Computed properties of Cs2Rb2AuI3 (Cmmm)

This crystal was built from Cs4AuBr3 (Cmmm) by replacing 50% of the Cs by Rb in an ordered pattern, then replacing Br by I.

Method
r2SCAN: meta-GGA DFT (our DFT code), gave the structure
G0W0@r2SCAN: many-body GW (VASP), at the r2SCAN geometry
PBEsol: plane-wave DFT (our DFT code), relaxed for itself

Computing times, on virtual CPUs of a shared AMD EPYC server
Method | k-points | One run
r2SCAN (our DFT code) | 4×4×6 | 1.7 min on 1 CPU
PBEsol (our DFT code) | 4×4×6 | 97 s on 1 CPU
rMS-RPBEl (VASP) | 4×4×6 | not given
PBE0 (VASP) | 2×2×3 | not given
HSE06 (VASP) | 2×2×3 | not given
G0W0@r2SCAN (VASP) | 2×2×4 | not given
evGW@r2SCAN (VASP) | 2×2×2 | not given
G0W0+BSE (VASP) | 3×3×5 | not given
One run is the wall time to compute the 8-atom cell from scratch, at fixed geometry with those k-points, plus any analysis of its bands, orbitals and charges, which differs between methods. The time of a method with +BSE in its name includes its semilocal bands and screening, but not the run whose gap it borrows.

The G0W0@r2SCAN gap is rough, as its basis and k-mesh aren't fully converged. Spin-orbit coupling is left out of the properties listed below, though the crystal holds I. The formation energy's elemental references include the I2 molecule.

Properties
Property | r2SCAN | G0W0@r2SCAN | PBEsol
Band gap (eV) | 3.66 | 5.52 | 3.31
Formation energy (eV/atom) | −1.465 | n/a | −1.269
Volume per atom (Å³) | 52.61 | n/a | 49.96
Bulk modulus (GPa) | n/a | n/a | 10
Harmonic-mean electron mass (m_e) | 0.800 | n/a | 0.763
Long-wavelength refractive index | 1.68 | n/a | 1.75

In r2SCAN the gap is indirect; the valence edge is mainly Au s; the conduction edge is mainly Rb s and Cs d. evGW@r2SCAN tends to overestimate gaps. The self-consistent evGW@r2SCAN in the program VASP gives a band gap of 6.09 eV. rMS-RPBEl in the program VASP disagrees on the volume per atom, giving 61.33 Å³. Excitons were added by the Bethe-Salpeter equation (G0W0+BSE, in VASP), on PBEsol bands moved rigidly to the gap of G0W0@r2SCAN. In tests, such excitons' binding energies lay up to 35% above those of published calculations. The ions are held still. In a polar crystal their screening weakens the real binding, at times severalfold if it is well under 1 eV. The equation's k-mesh and limited bands can put its refractive index 5% off, or 10% near the absorption edge. Too narrow a borrowed gap puts the excitons too low by as much, and an index too high. In G0W0+BSE, the lowest direct exciton's binding energy is 1.58 eV, the lowest bright exciton's energy is 4.30 eV and the mean refractive index at 589 nm is 1.84. The binding energy counts from the smallest direct gap, and that exciton is dark or weak.

Stability
At 0 K, r2SCAN finds a vibration that is very soft or unstable, though local-orbital WC in the program SIESTA finds no imaginary vibration at the zone centre.

Structure
Orthorhombic, Cmmm (No. 65), with a = 10.558 Å, b = 15.130 Å, c = 5.270 Å
I 2d (0, 0, 1/2), 4e (1/4, 1/4, 0)
Cs 4g (0.2633, 0, 0)
Rb 4j (0, 0.2518, 1/2)
Au 2c (0, 1/2, 1/2)